Crystal record: Ru2Ti2CN (Pm)

This crystal was built from Hf2Ti2CN (Pm; itself made from Ti2N by substitution) by replacing Hf by Ru.

Method
r2SCAN: meta-GGA DFT (our DFT code), gave the structure
PBEsol: plane-wave DFT (our DFT code), relaxed for itself

Computing times, on virtual CPUs of a shared Intel Xeon server
Method | k-points | One run
r2SCAN (our DFT code) | 8×12×8 | 2.1 min on 2 CPUs
PBEsol (our DFT code) | 8×12×8 | 2.1 min on 1 CPU
OFR2 (VASP) | 8×12×8 | not given
r2SCAN+D3(BJ) (our DFT code) | 8×12×8 | 2.6 min on 1 CPU
HSE06 (our DFT code) | 7×10×7 | 3.1 min on 4 CPUs
One run is the wall time to compute the 6-atom cell from scratch, at fixed geometry with those k-points, plus any analysis of its bands, orbitals and charges, which differs between methods.

The formation energy's elemental references include diamond-cubic C. The plasma energy is the unscreened one, from the bands' slopes on the Fermi surface, which was sampled on a fine grid of its own, and not on the k-mesh. It is not the plasmon's energy, which is shifted by transitions between bands. Among metals that have been measured, Drude fits to optical data mostly come within 10% of such values for simple and noble metals. They are up to about 40% lower for transition metals and their compounds, and lower still for strongly correlated ones. The mean over directions is a root mean square. The product ρλ of resistivity and mean free path follows from the Fermi surface alone, which was sampled on a fine grid of its own, and not on the k-mesh. It assumes one mean free path λ for all electrons, and gives neither ρ nor λ by itself. The smaller it is, the less resistivity a thin film's or wire's surfaces add. As a guide to real films it is rough: among metals that have been measured, fits to resistivity against thickness match it for some, and are larger for most, at times tenfold. The mean over directions is a harmonic one.

Structure
The crystal is monoclinic (Pm). Its primitive cell in JSON:
{"lattice_angstrom": [[4.7156, 0.0, -0.0106], [0.0, 3.0135, 0.0], [-0.0105, 0.0, 4.9438]], "species": ["C", "N", "Ti", "Ti", "Ru", "Ru"], "fractional": [[0.9953, 0.0, 0.0234], [0.5056, 0.5, 0.4952], [0.7644, 0.0, 0.6311], [0.2584, 0.5, 0.8548], [0.7397, 0.5, 0.1338], [0.2366, 0.0, 0.3618]]}

Stability
At 0 K, r2SCAN finds no imaginary vibration in a supercell of 96 atoms.

Properties
Formation energy (eV/atom): r2SCAN gives −0.615, PBEsol gives −0.602
Volume per atom (Å³): r2SCAN gives 11.71, PBEsol gives 11.49
Drude plasma energy (mean over directions), in eV: r2SCAN gives 2.53, PBEsol gives 2.63
Resistivity times mean free path, ρλ (mean over directions), in 10⁻¹⁶ Ω m²: r2SCAN gives 18.3, PBEsol gives 16.2

It has no band gap in r2SCAN, and the states at the Fermi level are mainly Ti d and Ru d. It has none in HSE06 either.